Relaxed structures: RhGe

Shear strain was applied to RhGe between [010] and [001]. The strain is the decrease of the right angle between them, in hundredths of a radian. Only the atoms relaxed in the strained cells.

RhGe (Pnma), relaxed in optB86b-vdW (VASP):
{"group": "Pnma", "cell": {"a": 5.701, "b": 3.341, "c": 6.453}, "sites": [["Ge", "4c", 0.1937, 0.25, 0.5663], ["Rh", "4c", 0.0052, 0.25, 0.2029]]}

RhGe (Pnma), relaxed in r2SCAN+rVV10 (VASP):
{"group": "Pnma", "cell": {"a": 5.666, "b": 3.294, "c": 6.437}, "sites": [["Ge", "4c", 0.1922, 0.25, 0.5643], ["Rh", "4c", 0.0039, 0.25, 0.2035]]}

RhGe (Pnma), +0.75% shear strain between [010] and [001], relaxed in r2SCAN (VASP):
{"group": "P2_1/c", "cell": {"a": 3.33, "b": 5.658, "c": 7.212, "beta": 117.07}, "sites": [["Ge", "4e", 0.1823, 0.6923, 0.934], ["Rh", "4e", 0.4541, 0.0045, 0.2039]]}

RhGe (Pnma), +0.75% shear strain between [010] and [001], relaxed in PBEsol (GPAW):
{"group": "P2_1/c", "cell": {"a": 3.257, "b": 5.672, "c": 7.209, "beta": 116.43}, "sites": [["Ge", "4e", 0.1854, 0.6921, 0.9373], ["Rh", "4e", 0.4527, 0.0044, 0.2024]]}

RhGe (Pnma), +0.75% shear strain between [010] and [001], relaxed in optB86b-vdW (VASP):
{"group": "P2_1/c", "cell": {"a": 3.342, "b": 5.701, "c": 7.244, "beta": 117.04}, "sites": [["Ge", "4e", 0.1817, 0.6937, 0.9336], ["Rh", "4e", 0.4531, 0.0053, 0.2029]]}

RhGe (Pnma), +0.75% shear strain between [010] and [001], relaxed in r2SCAN+rVV10 (VASP):
{"group": "P2_1/c", "cell": {"a": 3.293, "b": 5.666, "c": 7.209, "beta": 116.75}, "sites": [["Ge", "4e", 0.1838, 0.6922, 0.9357], ["Rh", "4e", 0.4537, 0.0039, 0.2035]]}

RhGe (Pnma), +1.5% shear strain between [010] and [001], relaxed in r2SCAN (VASP):
{"group": "P2_1/c", "cell": {"a": 3.33, "b": 5.658, "c": 7.19, "beta": 116.73}, "sites": [["Ge", "4e", 0.1804, 0.6923, 0.934], ["Rh", "4e", 0.4542, 0.0045, 0.2039]]}

RhGe (Pnma), +1.5% shear strain between [010] and [001], relaxed in PBEsol (GPAW):
{"group": "P2_1/c", "cell": {"a": 3.258, "b": 5.672, "c": 7.187, "beta": 116.09}, "sites": [["Ge", "4e", 0.1836, 0.6922, 0.9373], ["Rh", "4e", 0.4529, 0.0044, 0.2024]]}

RhGe (Pnma), +1.5% shear strain between [010] and [001], relaxed in optB86b-vdW (VASP):
{"group": "P2_1/c", "cell": {"a": 3.342, "b": 5.701, "c": 7.222, "beta": 116.7}, "sites": [["Ge", "4e", 0.1798, 0.6938, 0.9336], ["Rh", "4e", 0.4532, 0.0053, 0.203]]}

RhGe (Pnma), +1.5% shear strain between [010] and [001], relaxed in r2SCAN+rVV10 (VASP):
{"group": "P2_1/c", "cell": {"a": 3.293, "b": 5.666, "c": 7.187, "beta": 116.41}, "sites": [["Ge", "4e", 0.182, 0.6922, 0.9357], ["Rh", "4e", 0.4538, 0.0039, 0.2035]]}

RhGe (Pnma), +2.25% shear strain between [010] and [001], relaxed in r2SCAN (VASP):
{"group": "P2_1/c", "cell": {"a": 3.331, "b": 5.658, "c": 7.168, "beta": 116.39}, "sites": [["Ge", "4e", 0.1785, 0.6923, 0.934], ["Rh", "4e", 0.4543, 0.0045, 0.204]]}

RhGe (Pnma), +2.25% shear strain between [010] and [001], relaxed in PBEsol (GPAW):
{"group": "P2_1/c", "cell": {"a": 3.258, "b": 5.672, "c": 7.165, "beta": 115.74}, "sites": [["Ge", "4e", 0.1818, 0.6922, 0.9373], ["Rh", "4e", 0.4532, 0.0044, 0.2025]]}

RhGe (Pnma), +2.25% shear strain between [010] and [001], relaxed in optB86b-vdW (VASP):
{"group": "P2_1/c", "cell": {"a": 3.342, "b": 5.701, "c": 7.199, "beta": 116.36}, "sites": [["Ge", "4e", 0.1779, 0.6939, 0.9337], ["Rh", "4e", 0.4534, 0.0052, 0.203]]}

RhGe (Pnma), +2.25% shear strain between [010] and [001], relaxed in r2SCAN+rVV10 (VASP):
{"group": "P2_1/c", "cell": {"a": 3.294, "b": 5.666, "c": 7.165, "beta": 116.07}, "sites": [["Ge", "4e", 0.1802, 0.6923, 0.9357], ["Rh", "4e", 0.4541, 0.0039, 0.2035]]}
